Ta5Mo4 (I4/mmm)

The starting structure is a calculated one from the Alexandria database (agm003292569).

r2SCAN: meta-GGA DFT (our DFT code), gave the structure
HSE06: hybrid DFT (our DFT code), at the r2SCAN geometry
PBEsol: plane-wave DFT (our DFT code), relaxed for itself
PET-OMat-S: machine-learned potential, relaxed for itself

Computing times, on virtual CPUs of a shared AMD EPYC server
Method | k-points | One run
r2SCAN (our DFT code) | 10×10×10 | 71 s on 2 CPUs
r2SCAN (VASP) | 10×10×10 | not given
PBEsol (our DFT code) | 10×10×10 | 91 s on 1 CPU
MS0 (VASP) | 10×10×10 | not given
HSE06 (our DFT code) | 10×10×10 | 2.2 min on 16 CPUs
PET-OMat-S | n/a | under 1 s on 1 CPU
PBEsol+DMFT (w2dynamics) | 12×12×12 | not given
One run is the wall time to compute the 9-atom cell from scratch, at fixed geometry with those k-points, plus any analysis of its bands, orbitals and charges, which differs between methods. DMFT's k-points and times are for primitive cells, which can have fewer atoms, and one run covers its bands and all the iterations of its loop.

HSE06 tends to make a metal's bands too wide and its moments too large, so a GGA is often nearer to measurement. The density of states is a broadened average over interpolated bands, and can be 20% or more from the value at the Fermi level itself.

The crystal is tetragonal, I4/mmm (No. 139), with a = 9.707 Å, c = 3.214 Å. Its sites are Mo 8h (0.331, 0.331, 0); Ta 2a (0, 0, 0), 8i (0, 0.325, 0).

At 0 K, PBEsol finds no imaginary vibration at the zone centre.

Property | Method and value
Formation energy (eV/atom) | r2SCAN gives −0.165, PBEsol gives −0.158, PET-OMat-S gives −0.153
Volume per atom (Å³) | r2SCAN gives 16.82, PBEsol gives 16.48, PET-OMat-S gives 17.03
Bulk modulus (GPa) | PBEsol gives 239, PET-OMat-S gives 218
Density of states at E_F (states/eV per atom) | r2SCAN gives 0.68, HSE06 gives 0.57, PBEsol gives 0.70
Shear modulus (GPa) | PBEsol gives 92, PET-OMat-S gives 69
Debye temperature from elasticity (K) | PBEsol gives 332, PET-OMat-S gives 290
Highest phonon at Γ (cm⁻¹) | PBEsol gives 243, PET-OMat-S gives 237

It has no band gap in r2SCAN, and the states at the Fermi level are mainly Ta d and Mo d. It has none in HSE06 either. Dynamical mean-field theory (PBEsol+DMFT in w2dynamics; U = 3.2 eV and J = 0.53 eV on Mo d) describes the paramagnet at 600 K. Such results depend on U and J. The paramagnet is a Fermi liquid. It has a mass enhancement of 1.0 and no large unscreened d moment.